Zr2AgCuSi4 (P-4m2)

The starting structure is that of ZrCuSi2 (P4/nmm), with 1/2 of the Cu replaced by Ag in one ordered arrangement.

The geometry is from PBEsol (VASP, 500 eV cutoff) under symmetry constraints. Values from the machine-learned potential PET-OMat-S follow a separate relaxation.

Computing times, on virtual CPUs of a shared server
Method | k-points | One run
PBEsol (VASP) | 11×11×5 | 4.3 min on 1 CPU
rSCAN (VASP) | 11×11×5 | 6.4 min on 4 CPUs
PET-OMat-S | n/a | under 1 s on 1 CPU
One run is the wall time to compute the 8-atom cell from scratch, at fixed geometry with those k-points, plus any analysis of its bands, orbitals and charges, which differs between methods.

The density of states is a broadened average over interpolated bands, and can be 20% or more from the value at the Fermi level itself.

The crystal is tetragonal (P-4m2). Its primitive cell in POSCAR format:
Zr2AgCuSi4
1.0
2.6282 0 2.6282
2.6282 0 -2.6282
0 9.168 0
Si Cu Zr Ag
4 1 2 1
Direct
0 0.5 0.1886
0.5 0 0.8114
0.5 0.5 0.5
0 0 0.5
0.5 0.5 0
0.5 0 0.2712
0 0.5 0.7288
0 0 0

Method | Formation energy (eV/atom) | Volume per atom (Å³) | Bulk modulus (GPa) | Density of states at E_F (states/eV per atom)
PBEsol | −0.520 | 15.83 | n/a | 0.40
PET-OMat-S | −0.423 | 16.33 | 124 | n/a

It has no band gap in PBEsol, and the states at the Fermi level are mainly Zr d and Si p.

At 0 K, PET-OMat-S finds no imaginary vibration in a supercell of 32 atoms.